Trigonal HfTiS4 from first principles

HfTiS4 was derived from HfTiO4 (R-3m; itself made from HfO2 by substitution) by replacing O by S.

We optimised the atoms and lattice with plane-wave PBEsol in VASP, keeping the symmetry.

Computing times, on virtual CPUs of a shared server
Method | k-points | One run
PBEsol (VASP) | 10×10×10 | 2.2 min on 4 CPUs
One run is the wall time to compute the 6-atom cell from scratch, at fixed geometry with those k-points, plus any analysis of its bands, orbitals and charges, which differs between methods.

The cell's proportions changed by 32% as it relaxed. A machine-learned potential finds that this structure, once disturbed, distorts and gains at least 271 meV per atom. The formation energy's elemental references include the S8 molecule. The density of states is a broadened average over interpolated bands, and can be 20% or more from the value at the Fermi level itself.

The crystal is trigonal (R-3m). Its primitive cell in JSON:
{"lattice_angstrom": [[2.2949, 3.9748, 0.0], [-2.2949, 3.9748, 0.0], [0.0, -2.6499, 5.5585]], "species": ["S", "S", "S", "S", "Ti", "Hf"], "fractional": [[0.1529, 0.1529, 0.4587], [0.3568, 0.3568, 0.0704], [0.6432, 0.6432, 0.9296], [0.8471, 0.8471, 0.5413], [0.5, 0.5, 0.5], [0.0, 0.0, 0.0]]}

Property | PBEsol
Formation energy (eV/atom) | −1.177
Volume per atom (Å³) | 16.90
Density of states at E_F (states/eV per atom) | 0.41

It has no band gap in PBEsol, and the states at the Fermi level are mainly Ti d and S p. The machine-learned potential SevenNet-0 has no result, as it relaxes the crystal to another structure.